Computed properties of PbSb2O6 (C2/m)

This crystal was derived from BaV2O6 (C2/m; itself a constructed crystal) by replacing Ba by Pb, then replacing V by Sb.

The geometry is from PBEsol (our DFT code, 420 eV cutoff) under symmetry constraints. Single-point runs followed with G0W0@r2SCAN (VASP). Values from the machine-learned potential MACE-MPA-0 follow a separate relaxation.

Computing times, on virtual CPUs of a shared AMD EPYC server
Method | k-points | One run
PBEsol (our DFT code) | 7×7×4 | 44 s on 1 CPU
r2SCAN (our DFT code) | 7×7×4 | 30 s on 1 CPU
HSEsol (our DFT code) | 4×4×3 | 65 s on 1 CPU
HSE06 (our DFT code) | 4×4×3 | 72 s on 1 CPU
G0W0@r2SCAN (VASP) | 4×4×2 | not given
evGW0@r2SCAN (VASP) | 4×4×2 | not given
MACE-MPA-0 | n/a | under 1 s on 1 CPU
One run is the wall time to compute the 9-atom cell from scratch, at fixed geometry with those k-points, plus any analysis of its bands, orbitals and charges, which differs between methods. Semilocal runs correct the energies, forces and stresses of HSEsol (our DFT code) and HSE06 (our DFT code) for a coarse k-mesh, and a single run's time leaves them out.

An atom moved by 0.9 Å as the cell relaxed, so its bonds may not be those that it was built with. The cell's proportions changed by 38% as it relaxed. The G0W0@r2SCAN gap is rough, as its basis and k-mesh aren't fully converged. Spin-orbit coupling is left out of the properties listed below, though the crystal holds Pb and Sb.

The crystal is monoclinic (C2/m). Its primitive cell in fractional coordinates:
a, b, c = 5.448, 5.448, 7.692 Å; α, β, γ = 115.89°, 115.89°, 42.96°
O 0.0077 0.0077 0.6691
O 0.9923 0.9923 0.3309
O 0.2988 0.2988 0.4455
O 0.7012 0.7012 0.5545
O 0.3304 0.3304 0.8572
O 0.6696 0.6696 0.1428
Sb 0.173 0.173 0.5985
Sb 0.827 0.827 0.4015
Pb 0 0 0

Property | Method and value
Band gap (eV) | PBEsol gives 0.99, G0W0@r2SCAN gives 2.91
Formation energy (eV/atom) | PBEsol gives −1.330
Volume per atom (Å³) | PBEsol gives 15.27, MACE-MPA-0 gives 15.85
Mean static permittivity | PBEsol gives 19.0

In PBEsol the gap is indirect; the valence edge is mainly O p and Pb s; the conduction edge is mainly O p and Sb s. In VASP, PBEsol gives a band gap of 0.90 eV. The self-consistent evGW0@r2SCAN in the program VASP gives a band gap of 3.11 eV.

A sample of this composition has been made, with a cell that fits P-31m (Basso et al., 1996).

At 0 K, PBEsol finds no imaginary vibration at the zone centre.